Relaxed structures: ScInAl2N4

The amount of O in ScInAl2N4 was varied, by putting it in place of one N atom (site 1 of 5) in cells of 48 and 16 atoms. In each cell the atoms and the lattice relaxed.

ScInAl2N4 (R-3m), relaxed in r2SCAN+D3(BJ)-ATM:
{"group": "R-3m", "cell": {"a": 3.048, "c": 59.93}, "sites": [["Al", "6c", 0, 0, 0.3141], ["Al", "6c", 0, 0, 0.4342], ["In", "6c", 0, 0, 0.19], ["N", "3a", 0, 0, 0], ["N", "3b", 0, 0, 0.5], ["N", "6c", 0, 0, 0.1193], ["N", "6c", 0, 0, 0.2512], ["N", "6c", 0, 0, 0.3713], ["Sc", "6c", 0, 0, 0.06]]}

O substituting for N (site 1 of 5) in ScInAl2N4 (R-3m), 4.17% O, relaxed in r2SCAN:
{"group": "C2/m", "cell": {"a": 5.286, "b": 9.154, "c": 20.181, "beta": 95.0}, "sites": [["Al", "4i", 0.0667, 0, 0.6991], ["Al", "4i", 0.1859, 0, 0.0576], ["Al", "8j", 0.067, 0.3333, 0.7], ["Al", "8j", 0.1858, 0.3333, 0.0576], ["In", "4i", 0.1859, 0.5, 0.5721], ["In", "8j", 0.1933, 0.1691, 0.5721], ["N", "2b", 0, 0.5, 0], ["N", "4g", 0, "1/6", 0], ["N", "4h", 0, 0.3333, 0.5], ["N", "4i", 0.1229, 0.5, 0.3594], ["N", "4i", 0.129, 0, 0.8865], ["N", "4i", 0.2498, 0, 0.248], ["N", "8j", 0.1178, 0.165, 0.3594], ["N", "8j", 0.129, 0.3333, 0.8865], ["N", "8j", 0.2487, 0.333, 0.248], ["O", "2c", 0, 0, 0.5], ["Sc", "4i", 0.0596, 0.5, 0.179], ["Sc", "8j", 0.0593, 0.1666, 0.1789]]}

O substituting for N (site 1 of 5) in ScInAl2N4 (R-3m), 4.17% O, relaxed in PBEsol:
{"group": "C2/m", "cell": {"a": 5.28, "b": 9.146, "c": 20.144, "beta": 95.03}, "sites": [["Al", "4i", 0.0662, 0, 0.6997], ["Al", "4i", 0.1861, 0, 0.0578], ["Al", "8j", 0.0665, 0.3333, 0.7004], ["Al", "8j", 0.186, 0.3333, 0.0578], ["In", "4i", 0.1857, 0.5, 0.5723], ["In", "8j", 0.1928, 0.1691, 0.5723], ["N", "2b", 0, 0.5, 0], ["N", "4g", 0, 0.1667, 0], ["N", "4h", 0, 0.3332, 0.5], ["N", "4i", 0.1231, 0.5, 0.3582], ["N", "4i", 0.1288, 0, 0.8862], ["N", "4i", 0.25, 0, 0.2467], ["N", "8j", 0.1183, 0.1652, 0.3581], ["N", "8j", 0.1288, 0.3333, 0.8862], ["N", "8j", 0.2491, 0.333, 0.2467], ["O", "2c", 0, 0, 0.5], ["Sc", "4i", 0.0597, 0.5, 0.1789], ["Sc", "8j", 0.0594, 0.1666, 0.1789]]}

O substituting for N (site 1 of 5) in ScInAl2N4 (R-3m), 4.17% O, relaxed in r2SCAN+D3(BJ)-ATM:
{"group": "C2/m", "cell": {"a": 5.273, "b": 9.131, "c": 20.132, "beta": 95.0}, "sites": [["Al", "4i", 0.0666, 0, 0.6992], ["Al", "4i", 0.1859, 0, 0.0576], ["Al", "8j", 0.0669, 0.3333, 0.7001], ["Al", "8j", 0.1858, 0.3333, 0.0576], ["In", "4i", 0.186, 0.5, 0.5721], ["In", "8j", 0.1933, 0.1691, 0.5721], ["N", "2b", 0, 0.5, 0], ["N", "4g", 0, 0.1667, 0], ["N", "4h", 0, 0.3333, 0.5], ["N", "4i", 0.1229, 0.5, 0.3593], ["N", "4i", 0.129, 0, 0.8866], ["N", "4i", 0.2498, 0, 0.2479], ["N", "8j", 0.1179, 0.165, 0.3593], ["N", "8j", 0.129, 0.3333, 0.8866], ["N", "8j", 0.2488, 0.333, 0.2479], ["O", "2c", 0, 0, 0.5], ["Sc", "4i", 0.0597, 0.5, 0.1789], ["Sc", "8j", 0.0594, 0.1666, 0.1789]]}

O substituting for N (site 1 of 5) in ScInAl2N4 (R-3m), 12.5% O, relaxed in r2SCAN:
16
Lattice="1.521 2.6345 0 -1.521 2.6345 0 0 -1.7563 20.7241" pbc="T T T"
N 1.509 2.638 0.04
Al -0.012 3.516 1.212
N -0.012 1.76 2.326
Sc -0.012 0.003 3.664
N -0.012 3.516 4.981
Al -0.012 1.76 6.121
N -0.012 0.003 7.22
In -0.012 3.516 8.671
O -0.012 1.76 9.907
In -0.012 0.003 12.087
N -0.012 3.516 13.618
Al -0.012 1.76 14.705
N -0.012 0.003 15.826
Sc -0.012 3.516 17.163
N -0.012 1.76 18.481
Al -0.012 0.003 19.617

O substituting for N (site 1 of 5) in ScInAl2N4 (R-3m), 12.5% O, relaxed in PBEsol:
16
Lattice="1.5205 2.6335 0 -1.5205 2.6335 0 0 -1.7557 20.6033" pbc="T T T"
N 1.509 2.637 0.042
Al -0.012 3.515 1.204
N -0.012 1.759 2.328
Sc -0.012 0.003 3.644
N -0.012 3.515 4.957
Al -0.012 1.759 6.087
N -0.012 0.003 7.194
In -0.012 3.515 8.64
O -0.012 1.759 9.901
In -0.012 0.003 11.989
N -0.012 3.515 13.524
Al -0.012 1.759 14.603
N -0.012 0.003 15.729
Sc -0.012 3.515 17.045
N -0.012 1.759 18.36
Al -0.012 0.003 19.486

O substituting for N (site 1 of 5) in ScInAl2N4 (R-3m), 12.5% O, relaxed in r2SCAN+D3(BJ)-ATM:
16
Lattice="1.5173 2.628 0 -1.5173 2.628 0 0 -1.752 20.6627" pbc="T T T"
N 1.506 2.631 0.041
Al -0.012 3.507 1.206
N -0.012 1.755 2.32
Sc -0.012 0.003 3.652
N -0.012 3.507 4.97
Al -0.012 1.755 6.103
N -0.012 0.003 7.204
In -0.012 3.507 8.649
O -0.012 1.755 9.888
In -0.012 0.003 12.044
N -0.012 3.507 13.574
Al -0.012 1.755 14.657
N -0.012 0.003 15.777
Sc -0.012 3.507 17.109
N -0.012 1.755 18.427
Al -0.012 0.003 19.557
